Relaxed structures: VSn4S9Se

In VSn4S9Se, every V atom was replaced by Ti or Ta. Each began in the structure of VSn4S9Se, and the atoms and the lattice relaxed within its symmetry.

VSn4S9Se (P3m1), spin-polarized, relaxed in LDA (GPAW):
{"group": "P3m1", "cell": {"a": 3.57, "c": 28.27}, "sites": [["S", "1a", 0, 0, 0.149], ["S", "1a", 0, 0, 0.3534], ["S", "1a", 0, 0, 0.7407], ["S", "1a", 0, 0, 0.9448], ["S", "1c", "2/3", "1/3", 0.0499], ["S", "1c", "2/3", "1/3", 0.2541], ["S", "1c", "2/3", "1/3", 0.4587], ["S", "1c", "2/3", "1/3", 0.647], ["S", "1c", "2/3", "1/3", 0.8459], ["Se", "1a", 0, 0, 0.5529], ["Sn", "1b", "1/3", "2/3", 0.2015], ["Sn", "1b", "1/3", "2/3", 0.406], ["Sn", "1b", "1/3", "2/3", 0.7933], ["Sn", "1b", "1/3", "2/3", 0.9974], ["V", "1b", "1/3", "2/3", 0.6054]]}

TiSn4S9Se (P3m1), relaxed in LDA (GPAW):
{"group": "P3m1", "cell": {"a": 3.586, "c": 28.415}, "sites": [["S", "1a", 0, 0, 0.1487], ["S", "1a", 0, 0, 0.3508], ["S", "1a", 0, 0, 0.7444], ["S", "1a", 0, 0, 0.9465], ["S", "1c", "2/3", "1/3", 0.0506], ["S", "1c", "2/3", "1/3", 0.2528], ["S", "1c", "2/3", "1/3", 0.4551], ["S", "1c", "2/3", "1/3", 0.6484], ["S", "1c", "2/3", "1/3", 0.8486], ["Se", "1a", 0, 0, 0.5508], ["Sn", "1b", "1/3", "2/3", 0.2007], ["Sn", "1b", "1/3", "2/3", 0.4029], ["Sn", "1b", "1/3", "2/3", 0.7965], ["Sn", "1b", "1/3", "2/3", 0.9985], ["Ti", "1b", "1/3", "2/3", 0.6047]]}

TaSn4S9Se (P3m1), relaxed in LDA (GPAW):
{"group": "P3m1", "cell": {"a": 3.573, "c": 28.64}, "sites": [["S", "1a", 0, 0, 0.1485], ["S", "1a", 0, 0, 0.3501], ["S", "1a", 0, 0, 0.7453], ["S", "1a", 0, 0, 0.947], ["S", "1c", "2/3", "1/3", 0.0506], ["S", "1c", "2/3", "1/3", 0.2521], ["S", "1c", "2/3", "1/3", 0.4539], ["S", "1c", "2/3", "1/3", 0.6525], ["S", "1c", "2/3", "1/3", 0.8491], ["Se", "1a", 0, 0, 0.5486], ["Sn", "1b", "1/3", "2/3", 0.2003], ["Sn", "1b", "1/3", "2/3", 0.4018], ["Sn", "1b", "1/3", "2/3", 0.7972], ["Sn", "1b", "1/3", "2/3", 0.9988], ["Ta", "1b", "1/3", "2/3", 0.6042]]}
